Relaxed structures: Ti12ZnGa3

In Ti12ZnGa3, one Ga atom in 6 (site 2 of 2) was replaced by Ge or In. All runs used one cell of 32 atoms, in which the atoms and the lattice relaxed.

Ti12ZnGa3 (P4/mmm), relaxed in HSE06:
{"group": "P4/mmm", "cell": {"a": 4.012, "c": 16.017}, "sites": [["Ga", "1d", 0.5, 0.5, 0.5], ["Ga", "2h", 0.5, 0.5, 0.2493], ["Ti", "1a", 0, 0, 0], ["Ti", "1b", 0, 0, 0.5], ["Ti", "2g", 0, 0, 0.2497], ["Ti", "4i", 0, 0.5, 0.1256], ["Ti", "4i", 0, 0.5, 0.3751], ["Zn", "1c", 0.5, 0.5, 0]]}

Ge substituting for Ga (site 2 of 2) in Ti12ZnGa3 (P4/mmm), 1 in 6, relaxed in r2SCAN:
{"group": "I4mm", "cell": {"a": 5.666, "c": 31.959}, "sites": [["Ga", "2a", 0, 0, 0.2502], ["Ga", "2a", 0, 0, 0.3754], ["Ga", "2a", 0, 0, 0.6245], ["Ga", "2a", 0, 0, 0.7497], ["Ga", "2a", 0, 0, 0.8755], ["Ge", "2a", 0, 0, 0.1246], ["Ti", "4b", 0, 0.5, 0.0002], ["Ti", "4b", 0, 0.5, 0.1248], ["Ti", "4b", 0, 0.5, 0.2499], ["Ti", "4b", 0, 0.5, 0.3753], ["Ti", "8c", 0.2492, 0.2492, 0.0629], ["Ti", "8c", 0.2494, 0.2494, 0.8124], ["Ti", "8c", 0.2494, 0.2494, 0.4375], ["Ti", "8c", 0.2495, 0.2495, 0.1871], ["Zn", "2a", 0, 0, 0.5003], ["Zn", "2a", 0, 0, 0.9998]]}

Ge substituting for Ga (site 2 of 2) in Ti12ZnGa3 (P4/mmm), 1 in 6, relaxed in PBEsol:
{"group": "I4mm", "cell": {"a": 5.61, "c": 31.649}, "sites": [["Ga", "2a", 0, 0, 0.2502], ["Ga", "2a", 0, 0, 0.3754], ["Ga", "2a", 0, 0, 0.6244], ["Ga", "2a", 0, 0, 0.7497], ["Ga", "2a", 0, 0, 0.8756], ["Ge", "2a", 0, 0, 0.1245], ["Ti", "4b", 0, 0.5, 0.0001], ["Ti", "4b", 0, 0.5, 0.1248], ["Ti", "4b", 0, 0.5, 0.2499], ["Ti", "4b", 0, 0.5, 0.3752], ["Ti", "8c", 0.2492, 0.2492, 0.0629], ["Ti", "8c", 0.2493, 0.2493, 0.4376], ["Ti", "8c", 0.2494, 0.2494, 0.8124], ["Ti", "8c", 0.2494, 0.2494, 0.1871], ["Zn", "2a", 0, 0, 0.5003], ["Zn", "2a", 0, 0, 0.9998]]}

Ge substituting for Ga (site 2 of 2) in Ti12ZnGa3 (P4/mmm), 1 in 6, relaxed in HSE06:
{"group": "I4mm", "cell": {"a": 5.673, "c": 31.979}, "sites": [["Ga", "2a", 0, 0, 0.2501], ["Ga", "2a", 0, 0, 0.3753], ["Ga", "2a", 0, 0, 0.6246], ["Ga", "2a", 0, 0, 0.7496], ["Ga", "2a", 0, 0, 0.8754], ["Ge", "2a", 0, 0, 0.1248], ["Ti", "4b", 0, 0.5, 0.0002], ["Ti", "4b", 0, 0.5, 0.1249], ["Ti", "4b", 0, 0.5, 0.2498], ["Ti", "4b", 0, 0.5, 0.3751], ["Ti", "8c", 0.2484, 0.2484, 0.0632], ["Ti", "8c", 0.2491, 0.2491, 0.1871], ["Ti", "8c", 0.2491, 0.2491, 0.8123], ["Ti", "8c", 0.2497, 0.2497, 0.4373], ["Zn", "2a", 0, 0, 0.5003], ["Zn", "2a", 0, 0, 0.9998]]}

In substituting for Ga (site 2 of 2) in Ti12ZnGa3 (P4/mmm), 1 in 6, relaxed in r2SCAN:
{"group": "I4mm", "cell": {"a": 5.699, "c": 32.104}, "sites": [["Ga", "2a", 0, 0, 0.2504], ["Ga", "2a", 0, 0, 0.3757], ["Ga", "2a", 0, 0, 0.6246], ["Ga", "2a", 0, 0, 0.7516], ["Ga", "2a", 0, 0, 0.8752], ["In", "2a", 0, 0, 0.1246], ["Ti", "4b", 0, 0.5, 0.1247], ["Ti", "4b", 0, 0.5, 0.2511], ["Ti", "4b", 0, 0.5, 0.3752], ["Ti", "4b", 0, 0.5, 0.499], ["Ti", "8c", 0.2434, 0.2434, 0.5608], ["Ti", "8c", 0.245, 0.245, 0.6893], ["Ti", "8c", 0.2477, 0.2477, 0.9369], ["Ti", "8c", 0.2484, 0.2484, 0.313], ["Zn", "2a", 0, 0, 0.4983], ["Zn", "2a", 0, 0, 0.9997]]}

In substituting for Ga (site 2 of 2) in Ti12ZnGa3 (P4/mmm), 1 in 6, relaxed in PBEsol:
{"group": "I4mm", "cell": {"a": 5.642, "c": 31.783}, "sites": [["Ga", "2a", 0, 0, 0.2504], ["Ga", "2a", 0, 0, 0.3759], ["Ga", "2a", 0, 0, 0.6247], ["Ga", "2a", 0, 0, 0.7516], ["Ga", "2a", 0, 0, 0.8751], ["In", "2a", 0, 0, 0.1245], ["Ti", "4b", 0, 0.5, 0.1247], ["Ti", "4b", 0, 0.5, 0.2511], ["Ti", "4b", 0, 0.5, 0.3752], ["Ti", "4b", 0, 0.5, 0.499], ["Ti", "8c", 0.2432, 0.2432, 0.5608], ["Ti", "8c", 0.2453, 0.2453, 0.6893], ["Ti", "8c", 0.2471, 0.2471, 0.9369], ["Ti", "8c", 0.2482, 0.2482, 0.313], ["Zn", "2a", 0, 0, 0.4981], ["Zn", "2a", 0, 0, 0.9998]]}

In substituting for Ga (site 2 of 2) in Ti12ZnGa3 (P4/mmm), 1 in 6, relaxed in HSE06:
{"group": "I4mm", "cell": {"a": 5.705, "c": 32.134}, "sites": [["Ga", "2a", 0, 0, 0.2504], ["Ga", "2a", 0, 0, 0.3755], ["Ga", "2a", 0, 0, 0.6247], ["Ga", "2a", 0, 0, 0.7515], ["Ga", "2a", 0, 0, 0.8752], ["In", "2a", 0, 0, 0.1247], ["Ti", "4b", 0, 0.5, 0.1248], ["Ti", "4b", 0, 0.5, 0.2509], ["Ti", "4b", 0, 0.5, 0.3751], ["Ti", "4b", 0, 0.5, 0.4991], ["Ti", "8c", 0.2432, 0.2432, 0.5612], ["Ti", "8c", 0.2444, 0.2444, 0.6891], ["Ti", "8c", 0.2478, 0.2478, 0.3129], ["Ti", "8c", 0.2487, 0.2487, 0.9367], ["Zn", "2a", 0, 0, 0.4985], ["Zn", "2a", 0, 0, 0.9997]]}
